Relaxed structures: YInAlGaO6

Biaxial strain was applied to YInAlGaO6 in the (0001) plane. Positive strain is tensile. The atoms and the rest of the lattice relaxed, so that the only stress is the imposed one.

YInAlGaO6 (R3), relaxed in r2SCAN:
{"group": "R3", "cell": {"a": 5.274, "c": 13.277}, "sites": [["Al", "3a", 0, 0, 0.3509], ["Ga", "3a", 0, 0, 0.8529], ["In", "3a", 0, 0, 0.1297], ["O", "9b", 0.0602, 0.7248, 0.4237], ["O", "9b", 0.0867, 0.3522, 0.9253], ["Y", "3a", 0, 0, 0.6197]]}

YInAlGaO6 (R3), relaxed in r2SCAN+D3(BJ)-ATM:
{"group": "R3", "cell": {"a": 5.266, "c": 13.22}, "sites": [["Al", "3a", 0, 0, 0.3508], ["Ga", "3a", 0, 0, 0.8528], ["In", "3a", 0, 0, 0.1291], ["O", "9b", 0.0605, 0.7254, 0.424], ["O", "9b", 0.087, 0.352, 0.9255], ["Y", "3a", 0, 0, 0.6189]]}

YInAlGaO6 (R3), -0.5% biaxial strain in the (0001) plane, relaxed in r2SCAN:
{"group": "R3", "cell": {"a": 5.247, "c": 13.334}, "sites": [["Al", "3a", 0, 0, 0.3508], ["Ga", "3a", 0, 0, 0.8525], ["In", "3a", 0, 0, 0.1301], ["O", "9b", 0.0606, 0.7251, 0.4235], ["O", "9b", 0.0873, 0.3519, 0.9252], ["Y", "3a", 0, 0, 0.6203]]}

YInAlGaO6 (R3), -0.5% biaxial strain in the (0001) plane, relaxed in PBEsol:
{"group": "R3", "cell": {"a": 5.248, "c": 13.349}, "sites": [["Al", "3a", 0, 0, 0.6493], ["Ga", "3a", 0, 0, 0.1471], ["In", "3a", 0, 0, 0.8698], ["O", "9b", 0.0036, 0.6097, 0.9104], ["O", "9b", 0.0191, 0.4187, 0.4081], ["Y", "3a", 0, 0, 0.3784]]}

YInAlGaO6 (R3), -0.5% biaxial strain in the (0001) plane, relaxed in r2SCAN+D3(BJ)-ATM:
{"group": "R3", "cell": {"a": 5.241, "c": 13.274}, "sites": [["Al", "3a", 0, 0, 0.3508], ["Ga", "3a", 0, 0, 0.8525], ["In", "3a", 0, 0, 0.1295], ["O", "9b", 0.0609, 0.7256, 0.4238], ["O", "9b", 0.0877, 0.3517, 0.9255], ["Y", "3a", 0, 0, 0.6194]]}

YInAlGaO6 (R3), +0.5% biaxial strain in the (0001) plane, relaxed in r2SCAN:
{"group": "R3", "cell": {"a": 5.3, "c": 13.222}, "sites": [["Al", "3a", 0, 0, 0.351], ["Ga", "3a", 0, 0, 0.8532], ["In", "3a", 0, 0, 0.1293], ["O", "9b", 0.0598, 0.7247, 0.4239], ["O", "9b", 0.086, 0.3524, 0.9253], ["Y", "3a", 0, 0, 0.6192]]}

YInAlGaO6 (R3), +0.5% biaxial strain in the (0001) plane, relaxed in PBEsol:
{"group": "R3", "cell": {"a": 5.301, "c": 13.232}, "sites": [["Al", "3a", 0, 0, 0.3509], ["Ga", "3a", 0, 0, 0.8537], ["In", "3a", 0, 0, 0.1293], ["O", "9b", 0.0598, 0.7231, 0.4233], ["O", "9b", 0.084, 0.353, 0.9252], ["Y", "3a", 0, 0, 0.6205]]}

YInAlGaO6 (R3), +0.5% biaxial strain in the (0001) plane, relaxed in r2SCAN+D3(BJ)-ATM:
{"group": "R3", "cell": {"a": 5.293, "c": 13.161}, "sites": [["Al", "3a", 0, 0, 0.6491], ["Ga", "3a", 0, 0, 0.1469], ["In", "3a", 0, 0, 0.8713], ["O", "9b", 0.0015, 0.6081, 0.9092], ["O", "9b", 0.0189, 0.4196, 0.4078], ["Y", "3a", 0, 0, 0.3818]]}

YInAlGaO6 (R3), +1% biaxial strain in the (0001) plane, relaxed in r2SCAN:
{"group": "R3", "cell": {"a": 5.326, "c": 13.169}, "sites": [["Al", "3a", 0, 0, 0.649], ["Ga", "3a", 0, 0, 0.1465], ["In", "3a", 0, 0, 0.8711], ["O", "9b", 0.0016, 0.6089, 0.9093], ["O", "9b", 0.0193, 0.4187, 0.4081], ["Y", "3a", 0, 0, 0.3814]]}

YInAlGaO6 (R3), +1% biaxial strain in the (0001) plane, relaxed in PBEsol:
{"group": "R3", "cell": {"a": 5.327, "c": 13.175}, "sites": [["Al", "3a", 0, 0, 0.649], ["Ga", "3a", 0, 0, 0.146], ["In", "3a", 0, 0, 0.8711], ["O", "9b", 0.0031, 0.6104, 0.9099], ["O", "9b", 0.0199, 0.4167, 0.4081], ["Y", "3a", 0, 0, 0.38]]}

YInAlGaO6 (R3), +1% biaxial strain in the (0001) plane, relaxed in r2SCAN+D3(BJ)-ATM:
{"group": "R3", "cell": {"a": 5.32, "c": 13.107}, "sites": [["Al", "3a", 0, 0, 0.649], ["Ga", "3a", 0, 0, 0.1466], ["In", "3a", 0, 0, 0.8717], ["O", "9b", 0.0013, 0.6083, 0.909], ["O", "9b", 0.0192, 0.419, 0.4078], ["Y", "3a", 0, 0, 0.3824]]}

YInAlGaO6 (R3), +1% biaxial strain in the (0001) plane, other dimensions held, relaxed in r2SCAN:
{"group": "R3", "cell": {"a": 5.326, "c": 13.283}, "sites": [["Al", "3a", 0, 0, 0.6489], ["Ga", "3a", 0, 0, 0.1465], ["In", "3a", 0, 0, 0.8699], ["O", "9b", 0.0021, 0.6097, 0.9099], ["O", "9b", 0.0195, 0.4185, 0.4085], ["Y", "3a", 0, 0, 0.3796]]}

YInAlGaO6 (R3), +1% biaxial strain in the (0001) plane, other dimensions held, relaxed in PBEsol:
{"group": "R3", "cell": {"a": 5.327, "c": 13.29}, "sites": [["Al", "3a", 0, 0, 0.649], ["Ga", "3a", 0, 0, 0.146], ["In", "3a", 0, 0, 0.8699], ["O", "9b", 0.0036, 0.6112, 0.9104], ["O", "9b", 0.0201, 0.4165, 0.4085], ["Y", "3a", 0, 0, 0.3783]]}

YInAlGaO6 (R3), +1% biaxial strain in the (0001) plane, other dimensions held, relaxed in r2SCAN+D3(BJ)-ATM:
{"group": "R3", "cell": {"a": 5.32, "c": 13.245}, "sites": [["Al", "3a", 0, 0, 0.6489], ["Ga", "3a", 0, 0, 0.1466], ["In", "3a", 0, 0, 0.8703], ["O", "9b", 0.0019, 0.6093, 0.9097], ["O", "9b", 0.0194, 0.4187, 0.4083], ["Y", "3a", 0, 0, 0.3802]]}
